Cd2Pd (I4/mmm)

This crystal was built from Bi2Pd (I4/mmm) by replacing Bi by Cd.

How was it computed?
The geometry is from rev-vdW-DF2 (VASP, 450 eV cutoff) under symmetry constraints.

Computing times, on virtual CPUs of a shared server
Method | k-points | One run
rev-vdW-DF2 (VASP) | 10×10×10 | 52 s on 1 CPU
One run is the wall time to compute the 3-atom cell from scratch, at fixed geometry with those k-points, plus any analysis of its bands, orbitals and charges, which differs between methods.

The density of states is a broadened average over interpolated bands, and can be 20% or more from the value at the Fermi level itself. The Fermi velocity is from interpolated bands, which at times puts it 10 to 20% too low.

Where are the atoms?
The crystal is tetragonal (I4/mmm). Its primitive cell in POSCAR format:
Cd2Pd
1.0
0 -3.2374 0
-3.2374 0 0
1.6187 -1.6187 -5.2854
Pd Cd
1 2
Direct
0 0 0
0.6545 0.3455 0.691
0.3455 0.6545 0.309

What does the calculation predict?
Formation energy (eV/atom): rev-vdW-DF2 gives −0.262
Volume per atom (Å³): rev-vdW-DF2 gives 18.46
Density of states at E_F (states/eV per atom): rev-vdW-DF2 gives 0.36
Highest phonon at Γ (cm⁻¹): rev-vdW-DF2 gives 142
Mean Fermi velocity (10⁵ m/s): rev-vdW-DF2 gives 9.6

It has no band gap in rev-vdW-DF2.

What is known of its stability?
At 0 K, rev-vdW-DF2 finds no imaginary vibration at the zone centre.